Relaxed structures: ScGaAl2N4

Hydrostatic pressure was applied to ScGaAl2N4. The atoms and the lattice relaxed at each pressure.

ScGaAl2N4 (P-42m), at 5 GPa, relaxed in PBEsol (VASP):
{"group": "P-42m", "cell": {"a": 4.47, "c": 4.527}, "sites": [["Al", "2f", 0, 0.5, 0.5], ["Ga", "1a", 0, 0, 0], ["N", "4n", 0.242, 0.242, 0.2691], ["Sc", "1d", 0.5, 0.5, 0]]}

ScGaAl2N4 (P-42m), at 10 GPa, relaxed in PBEsol (VASP):
{"group": "P-42m", "cell": {"a": 4.433, "c": 4.494}, "sites": [["Al", "2f", 0, 0.5, 0.5], ["Ga", "1a", 0, 0, 0], ["N", "4n", 0.2417, 0.2417, 0.2693], ["Sc", "1d", 0.5, 0.5, 0]]}

ScGaAl2N4 (P-42m), at 15 GPa, relaxed in PBEsol (VASP):
{"group": "P-42m", "cell": {"a": 4.399, "c": 4.465}, "sites": [["Al", "2f", 0, 0.5, 0.5], ["Ga", "1a", 0, 0, 0], ["N", "4n", 0.2415, 0.2415, 0.2694], ["Sc", "1d", 0.5, 0.5, 0]]}
